Crystal record: HfSc5Ru4Ga2 (I4/mmm)

This crystal was derived from Sc3Ru2Ga (P4/mmm) by replacing 16.7% of the Sc by Hf in an ordered pattern.

The geometry is from r2SCAN (our DFT code, 500 eV cutoff) under symmetry constraints. Values from PBEsol (our DFT code), the machine-learned potential PET-OMat-S and OFR2 (VASP) follow a separate relaxation.

Computing times, on virtual CPUs of a shared AMD EPYC server
Method | k-points | One run
r2SCAN (our DFT code) | 6×6×6 | 72 s on 1 CPU
PBEsol (our DFT code) | 6×6×6 | 38 s on 1 CPU
OFR2 (VASP) | 6×6×6 | not given
r2SCAN+D3(BJ) (our DFT code) | 6×6×6 | 37 s on 1 CPU
PET-OMat-S | n/a | under 1 s on 1 CPU
One run is the wall time to compute the 12-atom cell from scratch, at fixed geometry with those k-points, plus any analysis of its bands, orbitals and charges, which differs between methods.

OFR2 is an orbital-free form of r2SCAN, made for metals, which takes the density's Laplacian in place of the kinetic energy density. The density of states is a broadened average over interpolated bands, and can be 20% or more from the value at the Fermi level itself.

Formation energy (eV/atom): r2SCAN gives −0.743, PBEsol gives −0.669, PET-OMat-S gives −0.667, OFR2 gives −0.682
Volume per atom (Å³): r2SCAN gives 17.17, PBEsol gives 16.75, PET-OMat-S gives 17.45, OFR2 gives 16.90
Bulk modulus (GPa): PBEsol gives 134, PET-OMat-S gives 118
Density of states within 0.4 eV of E_F (states/eV per atom): r2SCAN gives 0.39, PBEsol gives 0.43, OFR2 gives 0.41
Shear modulus (GPa): PBEsol gives 68, PET-OMat-S gives 62
Debye temperature from elasticity (K): PBEsol gives 384, PET-OMat-S gives 367

It has no band gap in r2SCAN, and the states at the Fermi level are mainly Sc d and Ru d.

At 0 K, r2SCAN finds no imaginary vibration at the zone centre. Its r2SCAN energy of mixing from Sc3Ru2Ga and Hf3Ru2Ga in the P4/mmm structure is −51 meV/atom.

data_HfSc5Ru4Ga2
_symmetry_space_group_name_H-M 'I4/mmm'
_symmetry_Int_Tables_number 139
_cell_length_a 4.603
_cell_length_b 4.603
_cell_length_c 19.446
_cell_angle_alpha 90
_cell_angle_beta 90
_cell_angle_gamma 90
loop_
_atom_site_label
_atom_site_fract_x
_atom_site_fract_y
_atom_site_fract_z
Hf1 0 0 0
Sc1 0 0 0.5
Sc2 0 0 0.1602
Sc3 0 0 0.3411
Ga1 0 0.5 0.25
Ru1 0 0.5 0.0821